Computed properties of RuVCN (R3m)

This crystal was derived from RuZrCN (R3m; itself made from HfZrCN by substitution) by replacing Zr by V.

PBEsol: plane-wave DFT, gave the structure
PET-OMAD-S: machine-learned potential, relaxed for itself

Computing times, on virtual CPUs of a shared Intel Xeon (Granite Rapids) server
Method | k-points | One run
PBEsol | 13×13×13 | 49 s on 1 CPU
r2SCAN | 13×13×13 | 98 s on 1 CPU
PET-OMAD-S | n/a | under 1 s on 1 CPU
One run is the wall time to compute the 4-atom cell from scratch, at fixed geometry with those k-points, plus any analysis of its bands, orbitals and charges, which differs between methods.

A machine-learned potential finds that this structure, once disturbed, distorts and gains at least 130 meV per atom. The density of states is a broadened average over interpolated bands, and can be 20% or more from the value at the Fermi level itself. The orbitals' densities at the program's own Fermi level add up to more than the PBEsol density of states. Two such values in three are over 10% too low, and some by half. The formation energy's elemental references include diamond-cubic C. The Fermi velocity is from interpolated bands, which at times puts it 10 to 20% too low.

The crystal is trigonal (R3m). Its primitive cell in fractional coordinates:
a, b, c = 3.041, 3.041, 5.057 Å; α, β, γ = 90°, 107.5°, 120°
C 0.5115 0.2558 0.7673
N 0.5242 0.7621 0.2863
V 0.0051 0.5025 0.5076
Ru 0.9593 0.9796 0.9389

Property | PBEsol | PET-OMAD-S
Formation energy (eV/atom) | −0.148 | −0.206
Volume per atom (Å³) | 9.50 | 9.41
Density of states at E_F (states/eV per atom) | 0.17 | n/a
Highest phonon at Γ (cm⁻¹) | 740 | 713
Mean Fermi velocity (10⁵ m/s) | 2.4 | n/a

It has no band gap in PBEsol, and the states at the Fermi level are mainly V d and Ru d.

At 0 K, PBEsol finds it unstable against strain.